Crystal record: HfNbMo2 (P4/mmm)

This crystal was built from HfTaMo2 (P4/mmm) by replacing Ta by Nb.

How was it computed?
Our DFT code relaxed the cell in r2SCAN, with our DFT code's soft PAW datasets, plane waves to 500 eV, Gaussian smearing of 0.1 eV. A copy was also relaxed with the hybrid HSE06 (our DFT code).

Computing times, on virtual CPUs of a shared AMD EPYC server
Method | k-points | One run
r2SCAN (our DFT code) | 11×11×5 | 35 s on 1 CPU
OFR2 (VASP) | 11×11×5 | not given
TPSS (VASP) | 11×11×5 | not given
HSE06 (our DFT code) | 9×9×4 | 71 s on 2 CPUs
HISS+SOC (our DFT code) | 9×9×4 | 2.6 min on 8 CPUs
One run is the wall time to compute the 4-atom cell from scratch, at fixed geometry with those k-points, plus any analysis of its bands, orbitals and charges, which differs between methods.

The plasma energy is the unscreened one, from the bands' slopes on the Fermi surface, which was sampled on a fine grid of its own, and not on the k-mesh. It is not the plasmon's energy, which is shifted by transitions between bands. Among metals that have been measured, Drude fits to optical data mostly come within 10% of such values for simple and noble metals. They are up to about 40% lower for transition metals and their compounds, and lower still for strongly correlated ones. The mean over directions is a root mean square. Spin-orbit coupling can matter with Hf: in tests on metals with 5d elements, it lowered the plasma energy by 5% typically and 17% at most. The resistivity is only the part that phonons cause in a perfect, ordered crystal, by the Boltzmann equation with harmonic phonons and no thermal expansion. In tests, half of 74 compounds measured 1.1 to 2 times r2SCAN's value, or 1.2 to 2.1 times PBEsol's, in part from their defects. A quarter measured more, carbides often several times as much, and a few about a third less than was computed. Spin-orbit coupling is left out, and can matter with Hf: in tests with Ta, W, Re, Ir and Pt, leaving it out put the resistivity 4 to 36% low. The mean over directions is the inverse of the mean conductivity, and is near a polycrystal's value. HSE06 tends to make a metal's bands too wide and its moments too large, so a GGA is often nearer to measurement.

Where are the atoms?
The crystal is tetragonal (P4/mmm). Its primitive cell in fractional coordinates:
a, b, c = 3.246, 3.246, 6.608 Å; α, β, γ = 90°, 90°, 90°
Mo 0.5 0.5 0.2632
Mo 0.5 0.5 0.7368
Hf 0 0 0
Nb 0 0 0.5

What does the calculation predict?
Property | r2SCAN | HSE06
Formation energy (eV/atom) | −0.049 | 0.005
Volume per atom (Å³) | 17.40 | 17.25
Resistivity from phonons at 300 K (mean over directions), in μΩ cm | 16.1 | n/a
Drude plasma energy (mean over directions), in eV | 7.20 | n/a

It has no band gap in r2SCAN. It has none in HSE06 or HISS+SOC either. PBEsol in our DFT code disagrees on the resistivity from phonons at 300 K (mean over directions), giving 12.0 μΩ cm.

What is known of its stability?
At 0 K, r2SCAN finds no imaginary vibration in a supercell of 128 atoms.